Relaxed structures: ZrSe2

In a sheet of ZrSe2, every Zr atom was replaced by Ti, V, Ge or Pt. Each began in the structure of ZrSe2, and the atoms and the in-plane lattice relaxed within its symmetry.

A sheet of PtSe2, held on the lattice of ZrSe2, relaxed in PBEsol (VASP):
3
Lattice="3.7429 0 0 -1.8714 3.2414 0 0 0 16.2332" pbc="T T F"
Se 1.871 1.08 6.845
Pt 0 0 8.117
Se 0 2.161 9.388
